Relaxed structures: MoCuAl4

Films of MoCuAl4 with (101) faces were cut to different thicknesses. Each has the bulk's composition, and bare surfaces. The in-plane lattice was held at the bulk's, and all atoms relaxed.

MoCuAl4 (P4/mmm), relaxed in PBEsol:
{"group": "P4/mmm", "cell": {"a": 3.946, "c": 6.505}, "sites": [["Al", "4i", 0, 0.5, 0.233], ["Cu", "1c", 0.5, 0.5, 0], ["Mo", "1b", 0, 0, 0.5]]}

MoCuAl4 (P4/mmm), relaxed in r2SCAN+SOC:
{"group": "P4/mmm", "cell": {"a": 3.953, "c": 6.536}, "sites": [["Al", "4i", 0, 0.5, 0.2311], ["Cu", "1c", 0.5, 0.5, 0], ["Mo", "1b", 0, 0, 0.5]]}

The (101) surface of MoCuAl4 (P4/mmm), 6.7 Å film, relaxed in r2SCAN (doubtful: the cells may differ in a second way, such as a distortion that only some of them made, so their differences needn't come from the stated change):
12
Lattice="7.6378 0 0 0 3.9529 0 0 0 18.1731" pbc="T T F"
Al 4.792 0 6.743
Al 1.241 1.976 6.99
Cu 6.207 1.976 7.058
Al 7.362 0 7.658
Mo 2.476 0 8.155
Al 4.276 1.976 8.591
Al 6.933 1.976 9.582
Mo 1.095 0 10.019
Al 3.847 0 10.515
Cu 5.002 1.976 11.116
Al 2.33 1.976 11.183
Al 6.417 0 11.43

The (101) surface of MoCuAl4 (P4/mmm), 6.7 Å film, relaxed in PBEsol (doubtful: the cells may differ in a second way, such as a distortion that only some of them made, so their differences needn't come from the stated change):
12
Lattice="7.6082 0 0 0 3.946 0 0 0 18.1731" pbc="T T F"
Al 4.75 0 6.72
Al 1.28 1.973 6.984
Cu 6.184 1.973 7.038
Al 7.338 0 7.661
Mo 2.476 0 8.168
Al 4.262 1.973 8.593
Al 6.903 1.973 9.58
Mo 1.081 0 10.005
Al 3.827 0 10.512
Cu 4.982 1.973 11.135
Al 2.278 1.973 11.189
Al 6.416 0 11.453

The (101) surface of MoCuAl4 (P4/mmm), 6.7 Å film, relaxed in r2SCAN+SOC (doubtful: the cells may differ in a second way, such as a distortion that only some of them made, so their differences needn't come from the stated change):
12
Lattice="7.6382 0 0 0 3.9528 0 0 0 18.1731" pbc="T T F"
Al 4.793 0 6.744
Al 1.242 1.976 6.99
Cu 6.208 1.976 7.058
Al 7.364 0 7.658
Mo 2.477 0 8.154
Al 4.277 1.976 8.591
Al 6.933 1.976 9.582
Mo 1.095 0 10.019
Al 3.846 0 10.515
Cu 5.001 1.976 11.115
Al 2.33 1.976 11.183
Al 6.417 0 11.429

The (101) surface of MoCuAl4 (P4/mmm), 10.1 Å film, relaxed in r2SCAN:
18
Lattice="7.6378 0 0 0 3.9529 0 0 0 21.5449" pbc="T T F"
Al 1.416 1.976 6.692
Al 5.368 0 6.812
Cu 6.657 1.976 7.314
Mo 2.848 0 7.543
Al 0.263 0 8.12
Al 4.337 1.976 8.329
Al 6.91 1.976 9.818
Al 3.303 0 10.062
Mo 0.769 0 10.772
Cu 4.588 1.976 10.772
Al 5.873 0 11.482
Al 2.266 1.976 11.727
Al 4.839 1.976 13.216
Al 1.275 0 13.425
Mo 6.328 0 14.002
Cu 2.518 1.976 14.231
Al 3.808 0 14.733
Al 0.122 1.976 14.853

The (101) surface of MoCuAl4 (P4/mmm), 10.1 Å film, relaxed in PBEsol:
18
Lattice="7.6082 0 0 0 3.946 0 0 0 21.5449" pbc="T T F"
Al 1.444 1.973 6.674
Al 5.331 0 6.775
Cu 6.642 1.973 7.299
Mo 2.84 0 7.564
Al 0.273 0 8.132
Al 4.326 1.973 8.332
Al 6.895 1.973 9.818
Al 3.281 0 10.067
Mo 0.766 0 10.772
Cu 4.57 1.973 10.772
Al 5.859 0 11.478
Al 2.245 1.973 11.727
Al 4.815 1.973 13.212
Al 1.259 0 13.413
Mo 6.3 0 13.98
Cu 2.498 1.973 14.246
Al 3.809 0 14.77
Al 0.088 1.973 14.871

The (101) surface of MoCuAl4 (P4/mmm), 10.1 Å film, relaxed in r2SCAN+SOC:
18
Lattice="7.6382 0 0 0 3.9528 0 0 0 21.5449" pbc="T T F"
Al 1.412 1.976 6.695
Al 5.367 0 6.816
Cu 6.655 1.976 7.316
Mo 2.845 0 7.542
Al 0.26 0 8.119
Al 4.333 1.976 8.329
Al 6.909 1.976 9.818
Al 3.303 0 10.062
Mo 0.769 0 10.772
Cu 4.588 1.976 10.772
Al 5.873 0 11.483
Al 2.267 1.976 11.727
Al 4.843 1.976 13.216
Al 1.278 0 13.426
Mo 6.331 0 14.003
Cu 2.522 1.976 14.229
Al 3.809 0 14.729
Al 0.126 1.976 14.85

The (101) surface of MoCuAl4 (P4/mmm), 13.5 Å film, relaxed in r2SCAN (doubtful: the cells may differ in a second way, such as a distortion that only some of them made, so their differences needn't come from the stated change):
24
Lattice="7.6378 0 0 0 3.9529 0 0 0 24.9167" pbc="T T F"
Al 4.28 0 6.939
Al 0.686 1.976 7.082
Cu 5.693 1.976 7.286
Al 6.838 0 7.832
Mo 1.935 0 8.235
Al 3.685 1.976 8.711
Al 6.35 1.976 9.839
Mo 0.563 0 10.156
Al 3.379 0 10.524
Al 1.773 1.976 11.317
Cu 4.403 1.976 11.383
Al 6.018 0 11.847
Al 1.125 0 13.07
Cu 2.739 1.976 13.534
Al 5.369 1.976 13.6
Al 3.764 0 14.393
Mo 6.579 0 14.761
Al 0.792 1.976 15.078
Al 3.458 1.976 16.205
Mo 5.208 0 16.682
Al 0.305 0 17.084
Cu 1.449 1.976 17.631
Al 6.456 1.976 17.835
Al 2.862 0 17.978

The (101) surface of MoCuAl4 (P4/mmm), 13.5 Å film, relaxed in PBEsol (doubtful: the cells may differ in a second way, such as a distortion that only some of them made, so their differences needn't come from the stated change):
24
Lattice="7.6082 0 0 0 3.946 0 0 0 24.9167" pbc="T T F"
Al 4.229 0 6.918
Al 0.705 1.973 7.092
Cu 5.657 1.973 7.262
Al 6.796 0 7.85
Mo 1.922 0 8.258
Al 3.666 1.973 8.718
Al 6.314 1.973 9.84
Mo 0.544 0 10.154
Al 3.362 0 10.54
Al 1.735 1.973 11.311
Cu 4.38 1.973 11.403
Al 6.011 0 11.862
Al 1.104 0 13.055
Cu 2.735 1.973 13.513
Al 5.38 1.973 13.606
Al 3.753 0 14.377
Mo 6.571 0 14.763
Al 0.801 1.973 15.076
Al 3.449 1.973 16.199
Mo 5.193 0 16.659
Al 0.319 0 17.067
Cu 1.458 1.973 17.654
Al 6.41 1.973 17.825
Al 2.886 0 17.999

The (101) surface of MoCuAl4 (P4/mmm), 13.5 Å film, relaxed in r2SCAN+SOC (doubtful: the cells may differ in a second way, such as a distortion that only some of them made, so their differences needn't come from the stated change):
24
Lattice="7.6382 0 0 0 3.9528 0 0 0 24.9167" pbc="T T F"
Al 4.282 0 6.938
Al 0.686 1.976 7.081
Cu 5.694 1.976 7.286
Al 6.839 0 7.833
Mo 1.935 0 8.234
Al 3.686 1.976 8.709
Al 6.351 1.976 9.84
Mo 0.563 0 10.156
Al 3.38 0 10.522
Al 1.775 1.976 11.316
Cu 4.404 1.976 11.383
Al 6.018 0 11.848
Al 1.125 0 13.069
Cu 2.739 1.976 13.534
Al 5.368 1.976 13.6
Al 3.763 0 14.395
Mo 6.58 0 14.76
Al 0.792 1.976 15.077
Al 3.457 1.976 16.208
Mo 5.208 0 16.683
Al 0.304 0 17.084
Cu 1.449 1.976 17.631
Al 6.457 1.976 17.835
Al 2.861 0 17.979

The (101) surface of MoCuAl4 (P4/mmm), 16.9 Å film, relaxed in r2SCAN:
30
Lattice="7.6378 0 0 0 3.9529 0 0 0 28.2885" pbc="T T F"
Al 1.378 1.976 6.697
Al 5.31 0 6.851
Cu 6.598 1.976 7.308
Mo 2.798 0 7.54
Al 0.203 0 8.059
Al 4.273 1.976 8.375
Al 6.881 1.976 9.82
Al 3.352 0 10.061
Mo 0.794 0 10.651
Cu 4.612 1.976 10.838
Al 5.93 0 11.545
Al 2.246 1.976 11.677
Al 1.248 0 13.302
Al 4.869 1.976 13.286
Mo 6.374 0 14.144
Cu 2.555 1.976 14.144
Al 3.861 0 14.987
Al 0.24 1.976 15.003
Al 2.863 1.976 16.611
Al 6.817 0 16.744
Cu 0.497 1.976 17.451
Mo 4.316 0 17.638
Al 1.757 0 18.228
Al 5.866 1.976 18.469
Al 0.836 1.976 19.914
Al 4.906 0 20.23
Mo 2.312 0 20.749
Cu 6.149 1.976 20.981
Al 7.437 0 21.438
Al 3.731 1.976 21.591

The (101) surface of MoCuAl4 (P4/mmm), 16.9 Å film, relaxed in PBEsol:
30
Lattice="7.6082 0 0 0 3.946 0 0 0 28.2885" pbc="T T F"
Al 1.451 1.973 6.687
Al 5.267 0 6.794
Cu 6.6 1.973 7.265
Mo 2.804 0 7.625
Al 0.217 0 8.046
Al 4.304 1.973 8.387
Al 6.917 1.973 9.801
Al 3.406 0 10.102
Mo 0.852 0 10.617
Cu 4.661 1.973 10.855
Al 5.994 0 11.557
Al 2.265 1.973 11.67
Al 1.232 0 13.275
Al 4.858 1.973 13.301
Mo 6.349 0 14.144
Cu 2.545 1.973 14.144
Al 3.858 0 15.013
Al 0.231 1.973 14.988
Al 2.824 1.973 16.619
Al 6.704 0 16.731
Cu 0.428 1.973 17.433
Mo 4.237 0 17.672
Al 1.683 0 18.187
Al 5.781 1.973 18.487
Al 0.786 1.973 19.902
Al 4.873 0 20.243
Mo 2.285 0 20.664
Cu 6.098 1.973 21.023
Al 7.431 0 21.495
Al 3.639 1.973 21.602

The (101) surface of MoCuAl4 (P4/mmm), 16.9 Å film, relaxed in r2SCAN+SOC:
30
Lattice="7.6382 0 0 0 3.9528 0 0 0 28.2885" pbc="T T F"
Al 1.373 1.976 6.699
Al 5.305 0 6.851
Cu 6.593 1.976 7.308
Mo 2.792 0 7.542
Al 0.197 0 8.058
Al 4.269 1.976 8.376
Al 6.878 1.976 9.82
Al 3.351 0 10.063
Mo 0.792 0 10.65
Cu 4.61 1.976 10.839
Al 5.929 0 11.545
Al 2.244 1.976 11.677
Al 1.248 0 13.302
Al 4.869 1.976 13.287
Mo 6.374 0 14.144
Cu 2.555 1.976 14.144
Al 3.861 0 14.987
Al 0.24 1.976 15.001
Al 2.866 1.976 16.611
Al 6.819 0 16.743
Cu 0.499 1.976 17.45
Mo 4.318 0 17.639
Al 1.759 0 18.226
Al 5.87 1.976 18.469
Al 0.84 1.976 19.913
Al 4.913 0 20.23
Mo 2.317 0 20.746
Cu 6.155 1.976 20.98
Al 7.443 0 21.437
Al 3.737 1.976 21.59
